Relaxed structures: ScAgS2

In ScAgS2, every Sc atom was replaced by Y or Lu. Each began in the structure of ScAgS2, and the atoms and the lattice relaxed within its symmetry.

ScAgS2 (C2), relaxed in PBEsol (our DFT code):
{"group": "C2", "cell": {"a": 6.388, "b": 3.746, "c": 6.349, "beta": 96.83}, "sites": [["Ag", "2a", 0, 0.0175, 0], ["S", "4c", 0.1901, 0.6749, 0.725], ["Sc", "2b", 0, 0.1793, 0.5]]}

ScAgS2 (C2), relaxed in vdW-DF3-opt1 (Quantum ESPRESSO):
{"group": "C2", "cell": {"a": 6.413, "b": 3.75, "c": 6.393, "beta": 96.76}, "sites": [["Ag", "2a", 0, 0.0192, 0], ["S", "4c", 0.1899, 0.6744, 0.7238], ["Sc", "2b", 0, 0.1787, 0.5]]}

YAgS2 (C2), relaxed in PBEsol (our DFT code):
{"group": "C2", "cell": {"a": 6.753, "b": 4.049, "c": 6.322, "beta": 100.56}, "sites": [["Ag", "2a", 0, 0.9537, 0], ["S", "4c", 0.2027, 0.6964, 0.7367], ["Y", "2b", 0, 0.2002, 0.5]]}

YAgS2 (C2), relaxed in vdW-DF3-opt1 (Quantum ESPRESSO):
{"group": "C2", "cell": {"a": 6.792, "b": 4.05, "c": 6.363, "beta": 100.44}, "sites": [["Ag", "2a", 0, 0.9562, 0], ["S", "4c", 0.2026, 0.6955, 0.736], ["Y", "2b", 0, 0.1994, 0.5]]}

LuAgS2 (C2), relaxed in PBEsol (our DFT code):
{"group": "C2", "cell": {"a": 6.616, "b": 3.93, "c": 6.357, "beta": 99.23}, "sites": [["Ag", "2a", 0, 0.9772, 0], ["Lu", "2b", 0, 0.1926, 0.5], ["S", "4c", 0.1982, 0.6884, 0.7315]]}

YAgS2 (C2), held on the lattice of ScAgS2, relaxed in r2SCAN (our DFT code):
{"group": "C2", "cell": {"a": 6.457, "b": 3.789, "c": 6.536, "beta": 97.87}, "sites": [["Ag", "2a", 0, 0.0067, 0], ["S", "4c", 0.1954, 0.6796, 0.7393], ["Y", "2b", 0, 0.1808, 0.5]]}

YAgS2 (C2), held on the lattice of ScAgS2, relaxed in PBEsol (our DFT code):
{"group": "C2", "cell": {"a": 6.388, "b": 3.746, "c": 6.349, "beta": 96.83}, "sites": [["Ag", "2a", 0, 0.0445, 0], ["S", "4c", 0.1887, 0.6667, 0.7457], ["Y", "2b", 0, 0.1687, 0.5]]}
